NbW2Mo (Cmm2)

NbW2Mo was built from NbW2Ag (Cmm2; itself made from Nb by substitution) by replacing Ag by Mo.

Method
PBEsol: plane-wave DFT (VASP), gave the structure
PET-MAD-S 1.6: machine-learned potential, relaxed for itself

Computing times, on virtual CPUs of a shared server
Method | k-points | One run
PBEsol (VASP) | 14×14×4 | 1.7 min on 1 CPU
PET-MAD-S 1.6 | n/a | under 1 s on 1 CPU
One run is the wall time to compute the 4-atom cell from scratch, at fixed geometry with those k-points, plus any analysis of its bands, orbitals and charges, which differs between methods.

The plasma energy is the unscreened one, from the bands' slopes on the Fermi surface, which was sampled on a fine grid of its own, and not on the k-mesh. It is not the plasmon's energy, which is shifted by transitions between bands. Among metals that have been measured, Drude fits to optical data mostly come within 10% of such values for simple and noble metals. They are up to about 40% lower for transition metals and their compounds, and lower still for strongly correlated ones. The mean over directions is a root mean square. Spin-orbit coupling can matter with W: in tests on metals with 5d elements, it lowered the plasma energy by 5% typically and 17% at most. The product ρλ of resistivity and mean free path follows from the Fermi surface alone, which was sampled on a fine grid of its own, and not on the k-mesh. It assumes one mean free path λ for all electrons, and gives neither ρ nor λ by itself. The smaller it is, the less resistivity a thin film's or wire's surfaces add. As a guide to real films it is rough: among metals that have been measured, fits to resistivity against thickness match it for some, and are larger for most, at times tenfold. The mean over directions is a harmonic one. Spin-orbit coupling can matter with W: in tests on W and Pt, it raised ρλ by 10 to 25%.

Structure
The crystal is orthorhombic (Cmm2). Its primitive cell in POSCAR format:
NbW2Mo
1.0
1.584 -2.2457 0
1.584 2.2457 0
0 0 8.9895
Nb Mo W
1 1 2
Direct
0 0 0.5011
0.5 0.5 0.7553
0 0 0.999
0.5 0.5 0.2446

Properties
Property | Method and value
Formation energy (eV/atom) | PBEsol gives −0.057, PET-MAD-S 1.6 gives −0.031
Volume per atom (Å³) | PBEsol gives 15.99, PET-MAD-S 1.6 gives 16.39
Drude plasma energy (mean over directions), in eV | PBEsol gives 7.14
Resistivity times mean free path, ρλ (mean over directions), in 10⁻¹⁶ Ω m² | PBEsol gives 8.74

It has no band gap in PBEsol, and the states at the Fermi level are mainly W d, Mo d and Nb d.

Stability
At 0 K, PET-MAD-S 1.6 finds no imaginary vibration in a supercell of 64 atoms.